Relaxed structures: Zn2In2S5

Biaxial strain was applied to a sheet of Zn2In2S5 in its plane. Positive strain is tensile. Only the atoms relaxed in the strained cells.

A sheet of Zn2In2S5, relaxed in PBE (GPAW):
9
Lattice="3.9044 0 0 -1.9522 3.3813 0 0 0 25.5064" pbc="T T F"
S 0 2.254 6.422
Zn 1.952 1.127 6.968
S 1.952 1.127 9.575
In 0 0 10.853
S 0 2.254 12.39
Zn 0 2.254 14.619
S 1.952 1.127 15.54
In 1.952 1.127 18.029
S 0 2.254 19.147

A sheet of Zn2In2S5, +1% biaxial strain in its plane, relaxed in PBE (GPAW):
9
Lattice="3.9435 0 0 -1.9718 3.4152 0 0 0 25.5064" pbc="T T F"
S 0 2.277 6.495
Zn 1.972 1.138 6.983
S 1.972 1.138 9.599
In 0 0 10.857
S 0 2.277 12.383
Zn 0 2.277 14.613
S 1.972 1.138 15.517
In 1.972 1.138 18.005
S 0 2.277 19.092

A sheet of Zn2In2S5, +2% biaxial strain in its plane, relaxed in PBE (GPAW):
9
Lattice="3.9826 0 0 -1.9913 3.449 0 0 0 25.5064" pbc="T T F"
S 0 2.299 6.565
Zn 1.991 1.15 7.007
S 1.991 1.15 9.62
In 0 0 10.862
S 0 2.299 12.374
Zn 0 2.299 14.606
S 1.991 1.15 15.491
In 1.991 1.15 17.981
S 0 2.299 19.038

A sheet of Zn2In2S5, +3% biaxial strain in its plane, relaxed in PBE (GPAW):
9
Lattice="4.0216 0 0 -2.0108 3.4828 0 0 0 25.5064" pbc="T T F"
S 0 2.322 6.62
Zn 2.011 1.161 7.049
S 2.011 1.161 9.641
In 0 0 10.87
S 0 2.322 12.363
Zn 0 2.322 14.599
S 2.011 1.161 15.463
In 2.011 1.161 17.957
S 0 2.322 18.981
